Relaxed structures: CaAgO2

A uniaxial stress strained CaAgO2 along [001]. Positive strain is tensile. Indices refer to the conventional cell of the ordered crystal (Cmme). The atoms and the rest of the lattice relaxed, so that the only stress is the imposed one.

CaAgO2 (Cmme), unstable to distortion according to a learned potential, relaxed in PBEsol (VASP):
{"group": "Cmme", "cell": {"a": 6.823, "b": 9.044, "c": 3.393}, "sites": [["Ag", "4f", 0.25, 0.25, 0.5], ["Ca", "4c", 0, 0, 0], ["O", "4b", 0.25, 0, 0.5], ["O", "4g", 0, 0.25, 0.1427]]}

CaAgO2 (Cmme), -2.4% uniaxial strain along [001], relaxed in PBEsol (VASP):
{"group": "Cmme", "cell": {"a": 6.886, "b": 9.075, "c": 3.312}, "sites": [["Ag", "4f", 0.25, 0.25, 0.5], ["Ca", "4c", 0, 0, 0], ["O", "4b", 0.25, 0, 0.5], ["O", "4g", 0, 0.25, 0.1413]]}

CaAgO2 (Cmme), -1.2% uniaxial strain along [001], relaxed in PBEsol (VASP):
{"group": "Cmme", "cell": {"a": 6.853, "b": 9.059, "c": 3.353}, "sites": [["Ag", "4f", 0.25, 0.25, 0.5], ["Ca", "4c", 0, 0, 0], ["O", "4b", 0.25, 0, 0.5], ["O", "4g", 0, 0.25, 0.1419]]}

CaAgO2 (Cmme), +1.2% uniaxial strain along [001], relaxed in PBEsol (VASP):
{"group": "Cmme", "cell": {"a": 6.793, "b": 9.027, "c": 3.434}, "sites": [["Ag", "4f", 0.25, 0.25, 0.5], ["Ca", "4c", 0, 0, 0], ["O", "4b", 0.25, 0, 0.5], ["O", "4g", 0, 0.25, 0.1436]]}

CaAgO2 (Cmme), +2.4% uniaxial strain along [001], relaxed in PBEsol (VASP):
{"group": "Cmme", "cell": {"a": 6.765, "b": 9.01, "c": 3.475}, "sites": [["Ag", "4f", 0.25, 0.25, 0.5], ["Ca", "4c", 0, 0, 0], ["O", "4b", 0.25, 0, 0.5], ["O", "4g", 0, 0.25, 0.1445]]}

CaAgO2 (Cmme), +2.4% uniaxial strain along [001], other dimensions held, relaxed in PBEsol (VASP):
{"group": "Cmme", "cell": {"a": 6.823, "b": 9.044, "c": 3.475}, "sites": [["Ag", "4f", 0.25, 0.25, 0.5], ["Ca", "4c", 0, 0, 0], ["O", "4b", 0.25, 0, 0.5], ["O", "4g", 0, 0.25, 0.1496]]}
